Relaxed structures from a DFT study of interstitial Cl in SiC (F-43m)

They can include metastable forms and reference structures, such as a clean host or a free molecule. Learned potentials proposed many of the starting structures, and made any amorphous part.

A periodic cell (C36ClSi36, charge +1), relaxed in DD-RSH-CAM:
73
Lattice="0 -4.3567 8.7134 8.7134 0 4.3567 -4.3567 8.7134 0" pbc="T T T"
C 1.111 1.087 1.101
C -1.054 3.249 1.117
Si -2.156 4.419 2.119
Si 2.195 -0.001 2.185
Si 0.029 2.168 2.203
Si 0.029 6.553 2.179
C -1.07 5.463 3.243
C 3.313 5.472 3.249
C 1.091 -1.084 3.264
C -1.109 1.087 3.282
C 3.274 1.091 3.271
C 1.109 3.278 3.266
C 1.103 7.646 3.27
Si -2.207 2.341 4.159
Si 2.183 2.185 4.345
Si 0.017 4.377 4.34
Si 4.395 4.381 4.348
Si -2.16 6.538 4.338
Si 0 -0.003 4.367
Si 4.357 -0.003 4.364
Si 2.196 6.555 4.355
Si 6.556 2.087 4.468
C 3.27 -1.093 5.441
C 1.085 1.081 5.423
C -1.082 3.268 5.404
C 3.266 3.293 5.407
C -3.214 5.404 5.411
C 1.1 5.463 5.428
C 5.465 5.486 5.407
C 3.278 7.64 5.444
C 5.436 1.048 5.496
Si 0.115 -2.281 6.539
Si 2.162 -0.002 6.503
Si 0.036 2.165 6.524
Si 4.333 2.205 6.495
Si -2.145 4.351 6.511
Si 2.183 4.375 6.511
Si 0.009 6.535 6.528
Si 4.365 6.555 6.518
Si 6.535 -0.018 6.556
C 5.414 3.384 7.492
C 1.135 -1.12 7.635
C 5.449 -1.087 7.645
C 3.205 1.118 7.558
C -3.266 3.29 7.591
C 1.083 3.289 7.598
C -1.073 5.441 7.613
C 3.257 5.479 7.591
C -0.896 1.03 7.787
Si 4.261 0 8.611
Si 0.027 -4.351 8.725
Si 2.217 -2.198 8.726
Si 6.532 -2.191 8.72
Si -2.144 2.188 8.715
Si 2.159 2.211 8.69
Si 0.007 4.368 8.703
Si 4.343 4.407 8.666
Si 0.142 -0.036 8.826
C 5.081 1.432 9.423
C 5.423 -3.238 9.801
C 7.736 -1.223 9.812
C 3.293 -1.071 9.814
C -1.067 3.28 9.798
C 3.17 3.399 9.753
C 1.167 1.109 9.855
Cl 6.233 1.128 10.569
Si 4.189 2.353 10.844
Si 4.365 -2.181 10.899
Si 2.223 0.015 10.916
Si 2.138 4.42 10.893
Si 6.957 -0.523 11.299
C 7.644 -3.269 11.998
C 5.47 -1.211 12.09

A periodic cell (C36ClSi36, atomic moments summing to 0.3 μB), relaxed in DD-RSH-CAM:
73
Lattice="0 -4.3567 8.7134 8.7134 0 4.3567 -4.3567 8.7134 0" pbc="T T T"
C 1.107 1.087 1.098
C -1.057 3.249 1.127
Si -2.156 4.414 2.121
Si 2.195 0 2.186
Si 0.024 2.172 2.204
Si 0.027 6.556 2.178
C -1.072 5.465 3.243
C 3.311 5.476 3.249
C 1.093 -1.083 3.261
C -1.11 1.088 3.281
C 3.272 1.092 3.27
C 1.11 3.279 3.263
C 1.098 7.644 3.269
Si 2.182 2.188 4.344
Si 0.014 4.375 4.337
Si 4.395 4.375 4.34
Si -2.164 6.539 4.339
Si -0.007 -0.009 4.365
Si 4.357 -0.001 4.361
Si 6.564 2.101 4.447
Si 2.196 6.558 4.352
C 3.269 -1.093 5.438
C 1.081 1.083 5.423
C -1.083 3.27 5.402
C 3.264 3.294 5.409
C -3.218 5.408 5.415
C 1.099 5.461 5.428
C 5.467 5.486 5.405
C 3.277 7.637 5.448
C 5.44 1.052 5.49
Si 0.096 -2.265 6.548
Si 2.161 -0.005 6.503
Si 0.032 2.175 6.53
Si 4.336 2.206 6.494
Si -2.147 4.349 6.512
Si 2.186 4.374 6.514
Si 0.007 6.536 6.528
Si 4.366 6.556 6.52
Si 6.534 -0.016 6.556
C 5.413 3.381 7.497
C 1.148 -1.12 7.634
C 5.443 -1.088 7.64
C 3.205 1.118 7.553
C -3.264 3.288 7.592
C 1.09 3.295 7.598
C -1.073 5.438 7.613
C 3.257 5.48 7.591
C -0.891 1.069 7.791
Si 6.503 2.335 8.525
Si 4.257 -0.001 8.609
Si 2.217 -2.194 8.722
Si 6.535 -2.18 8.721
Si -2.137 2.196 8.71
Si 2.161 2.213 8.688
Si -4.335 4.353 8.72
Si 0.009 4.366 8.705
Si 4.343 4.407 8.669
Si 0.129 -0.043 8.812
C 5.081 1.422 9.425
C 5.426 -3.237 9.803
C 7.73 -1.216 9.793
C 3.288 -1.071 9.812
C -1.069 3.285 9.804
C 3.174 3.394 9.75
C 1.164 1.11 9.851
Cl 6.236 1.092 10.575
Si 4.198 2.35 10.843
Si 4.366 -2.17 10.903
Si 2.221 0.016 10.913
Si 2.142 4.412 10.894
Si 7.017 -0.556 11.358
C 7.643 -3.291 11.995
C 5.453 -1.205 12.083

A periodic cell (C36ClSi36, charge -1), relaxed in DD-RSH-CAM:
73
Lattice="0 -4.3567 8.7134 8.7134 0 4.3567 -4.3567 8.7134 0" pbc="T T T"
Si -4.353 8.701 0.011
C 1.105 1.08 1.07
C -1.09 3.264 1.085
Si 0.007 2.173 2.135
Si -2.175 4.376 2.146
Si 2.192 0.004 2.16
Si 2.191 4.354 2.188
Si 0.01 6.544 2.161
C -1.093 1.073 3.067
C 1.141 -1.148 3.21
C 3.264 1.078 3.25
C -1.075 5.452 3.23
C 1.089 3.262 3.261
C 3.256 5.444 3.285
C 1.089 7.622 3.268
Si 0.075 -0.094 4.272
Si 4.339 -0.01 4.348
Si 2.215 2.181 4.34
Si 0.019 4.401 4.338
Si -2.157 6.506 4.349
Si 6.53 2.155 4.383
Si 4.343 4.366 4.369
Si 2.181 6.53 4.358
C 3.282 -1.125 5.441
Cl -1.093 1.096 5.437
C 1.279 1.078 5.434
C 5.41 1.072 5.437
C 3.261 3.283 5.437
C -1.078 3.467 5.439
C -3.266 5.447 5.443
C 1.111 5.459 5.445
C 5.435 5.451 5.435
C 3.268 7.599 5.433
Si 2.219 -0.017 6.532
Si 6.519 -0.02 6.49
Si 4.327 2.175 6.515
Si -2.174 4.4 6.541
Si 2.194 4.372 6.526
Si 0.013 6.525 6.538
Si 4.349 6.517 6.517
Si 0 -2.221 6.55
Si 0.088 2.262 6.612
C 1.091 -1.092 7.625
C 5.441 -1.091 7.629
C 3.265 1.088 7.624
C -3.261 3.272 7.623
C 5.388 3.325 7.563
C 3.262 5.447 7.607
C -1.081 5.463 7.64
C 1.145 3.323 7.676
C -1.08 1.099 7.813
Si 6.449 2.267 8.624
Si 2.181 -2.182 8.713
Si 6.518 -2.219 8.709
Si 4.315 -0.008 8.717
Si -2.181 2.194 8.75
Si 2.206 2.184 8.734
Si -0.002 4.375 8.729
Si 4.34 4.384 8.713
Si 0.016 0.001 8.753
C 5.425 -3.274 9.815
C 7.614 -1.282 9.813
C 3.253 -1.109 9.808
C 1.123 1.092 9.817
C 5.251 1.092 9.812
C -1.079 3.288 9.802
C 3.262 3.302 9.815
Si 4.337 -2.196 10.888
Si 4.316 2.194 10.908
Si 2.17 4.371 10.902
Si 6.455 -0.08 10.979
C 7.62 -3.287 12.013
C 5.391 -1.145 12.034
